Relaxed structures: PbSiAs2

Hydrostatic pressure was applied to PbSiAs2. The atoms and the lattice relaxed at each pressure.

PbSiAs2 (R3m), unstable to distortion according to a learned potential, relaxed in r2SCAN+D3(BJ) (VASP):
{"group": "R3m", "cell": {"a": 3.887, "c": 26.489}, "sites": [["As", "3a", 0, 0, 0.357], ["As", "3a", 0, 0, 0.899], ["Pb", "3a", 0, 0, 0.5082], ["Si", "3a", 0, 0, 0.9858]]}

PbSiAs2 (R3m), unstable to distortion according to a learned potential, relaxed in rev-vdW-DF2 (VASP):
{"group": "R3m", "cell": {"a": 3.904, "c": 26.5}, "sites": [["As", "3a", 0, 0, 0.3593], ["As", "3a", 0, 0, 0.8984], ["Pb", "3a", 0, 0, 0.5057], ["Si", "3a", 0, 0, 0.9866]]}

PbSiAs2 (R3m), unstable to distortion according to a learned potential, relaxed in LDA (GPAW):
{"group": "R3m", "cell": {"a": 3.833, "c": 26.006}, "sites": [["As", "3a", 0, 0, 0.3596], ["As", "3a", 0, 0, 0.898], ["Pb", "3a", 0, 0, 0.5056], ["Si", "3a", 0, 0, 0.9868]]}

PbSiAs2 (R3m), at 1.5 GPa, relaxed in r2SCAN+D3(BJ) (VASP):
{"group": "R3m", "cell": {"a": 3.833, "c": 25.692}, "sites": [["As", "3a", 0, 0, 0.1018], ["As", "3a", 0, 0, 0.64], ["Pb", "3a", 0, 0, 0.4956], ["Si", "3a", 0, 0, 0.0126]]}

PbSiAs2 (R3m), at 1.5 GPa, relaxed in rev-vdW-DF2 (VASP):
{"group": "R3m", "cell": {"a": 3.856, "c": 25.784}, "sites": [["As", "3a", 0, 0, 0.3617], ["As", "3a", 0, 0, 0.8977], ["Pb", "3a", 0, 0, 0.5027], ["Si", "3a", 0, 0, 0.9878]]}

PbSiAs2 (R3m), at 1.5 GPa, relaxed in LDA (CP2K):
{"group": "R3m", "cell": {"a": 3.789, "c": 25.29}, "sites": [["As", "3a", 0, 0, 0.3618], ["As", "3a", 0, 0, 0.8966], ["Pb", "3a", 0, 0, 0.5039], ["Si", "3a", 0, 0, 0.9876]]}

PbSiAs2 (R3m), at 3 GPa, relaxed in r2SCAN+D3(BJ) (VASP):
{"group": "R3m", "cell": {"a": 3.798, "c": 25.265}, "sites": [["As", "3a", 0, 0, 0.3614], ["As", "3a", 0, 0, 0.8979], ["Pb", "3a", 0, 0, 0.5026], ["Si", "3a", 0, 0, 0.988]]}

PbSiAs2 (R3m), at 3 GPa, relaxed in rev-vdW-DF2 (VASP) (doubtful: the cell's symmetry or starting geometry may have kept it from a lower structure):
{"group": "R3m", "cell": {"a": 3.746, "c": 25.646}, "sites": [["As", "3a", 0, 0, 0.3647], ["As", "3a", 0, 0, 0.8982], ["Pb", "3a", 0, 0, 0.4977], ["Si", "3a", 0, 0, 0.9893]]}

PbSiAs2 (R3m), at 3 GPa, relaxed in LDA (CP2K) (doubtful: the cell's symmetry or starting geometry may have kept it from a lower structure):
{"group": "R3m", "cell": {"a": 3.753, "c": 24.891}, "sites": [["As", "3a", 0, 0, 0.3632], ["As", "3a", 0, 0, 0.8963], ["Pb", "3a", 0, 0, 0.5022], ["Si", "3a", 0, 0, 0.9883]]}

PbSiAs2 (R3m), at 4.5 GPa, relaxed in r2SCAN+D3(BJ) (VASP):
{"group": "R3m", "cell": {"a": 3.757, "c": 25.004}, "sites": [["As", "3a", 0, 0, 0.1022], ["As", "3a", 0, 0, 0.6374], ["Pb", "3a", 0, 0, 0.499], ["Si", "3a", 0, 0, 0.0114]]}

PbSiAs2 (R3m), at 4.5 GPa, relaxed in rev-vdW-DF2 (VASP) (doubtful: the cell's symmetry or starting geometry may have kept it from a lower structure):
{"group": "R3m", "cell": {"a": 3.693, "c": 25.45}, "sites": [["As", "3a", 0, 0, 0.1016], ["As", "3a", 0, 0, 0.634], ["Pb", "3a", 0, 0, 0.5044], ["Si", "3a", 0, 0, 0.0101]]}

PbSiAs2 (R3m), at 4.5 GPa, relaxed in LDA (GPAW) (doubtful: the cell's symmetry or starting geometry may have kept it from a lower structure):
{"group": "R3m", "cell": {"a": 3.653, "c": 24.969}, "sites": [["As", "3a", 0, 0, 0.1023], ["As", "3a", 0, 0, 0.6341], ["Pb", "3a", 0, 0, 0.5035], ["Si", "3a", 0, 0, 0.0102]]}

PbSiAs2 (R3m), at 6 GPa, relaxed in r2SCAN+D3(BJ) (VASP):
{"group": "R3m", "cell": {"a": 3.43, "c": 26.46}, "sites": [["As", "3a", 0, 0, 0.3698], ["As", "3a", 0, 0, 0.9061], ["Pb", "3a", 0, 0, 0.4816], ["Si", "3a", 0, 0, 0.9926]]}

PbSiAs2 (R3m), at 6 GPa, relaxed in rev-vdW-DF2 (VASP):
{"group": "R3m", "cell": {"a": 3.443, "c": 26.725}, "sites": [["As", "3a", 0, 0, 0.0945], ["As", "3a", 0, 0, 0.6295], ["Pb", "3a", 0, 0, 0.5185], ["Si", "3a", 0, 0, 0.0075]]}

PbSiAs2 (R3m), at 6 GPa, relaxed in LDA (CP2K):
{"group": "R3m", "cell": {"a": 3.383, "c": 26.184}, "sites": [["As", "3a", 0, 0, 0.3712], ["As", "3a", 0, 0, 0.9049], ["Pb", "3a", 0, 0, 0.4811], ["Si", "3a", 0, 0, 0.9927]]}
